Relaxed structures: WO3

In WO3, every O atom was replaced by S or Se. Each began in the structure of WO3, and the atoms and the lattice relaxed within its symmetry.

WS3 (P4/nmm), unstable to distortion according to a learned potential, relaxed in PBE:
{"group": "P4/nmm", "origin": 2, "cell": {"a": 6.368, "c": 6.611}, "sites": [["S", "2c", 0.25, 0.25, 0.4107], ["S", "4d", 0, 0, 0], ["W", "2c", 0.25, 0.25, 0.0889]]}
